Orthorhombic Au2SnS3 from first principles

This crystal was built from Au2SnSe3 (Imm2; itself made from Cu2GeSe3 by substitution) by replacing Se by S.

VASP relaxed the cell in PBEsol, with PBE PAW potentials (S, Sn_d, Au), a 450 eV cutoff, Gaussian smearing of 0.1 eV. A copy was also relaxed with the machine-learned potential PET-MAD-S 1.6.

Computing times, on virtual CPUs of a shared server
Method | k-points | One run
PBEsol (VASP) | 9×9×9 | 2.9 min on 2 CPUs
PET-MAD-S 1.6 | n/a | under 1 s on 1 CPU
One run is the wall time to compute the 6-atom cell from scratch, at fixed geometry with those k-points, plus any analysis of its bands, orbitals and charges, which differs between methods.

A machine-learned potential finds that this structure, once disturbed, distorts and gains at least 77 meV per atom. The formation energy's elemental references include the S8 molecule.

Method | Formation energy (eV/atom) | Volume per atom (Å³) | Bulk modulus (GPa)
PBEsol | −0.077 | 23.14 | n/a
PET-MAD-S 1.6 | −0.125 | 23.69 | 54

It has no band gap in PBEsol.

At 0 K, PET-MAD-S 1.6 finds it unstable, with imaginary vibration in a supercell of 48 atoms (down to 33i cm⁻¹).

The crystal is orthorhombic (Imm2). Its primitive cell in fractional coordinates:
a, b, c = 4.221, 5.601, 6.841 Å; α, β, γ = 65.83°, 107.97°, 90°
S 0.3255 0.6908 0.651
S 0.6745 0.3418 0.3491
S 0 0.022 0
Sn 0.5 0.2771 0
Au 0.1588 0.5443 0.3177
Au 0.8412 0.862 0.6823

Sn has 4 S at 2.45 to 2.55 Å; Au has 4 S at 2.36 to 2.63 Å.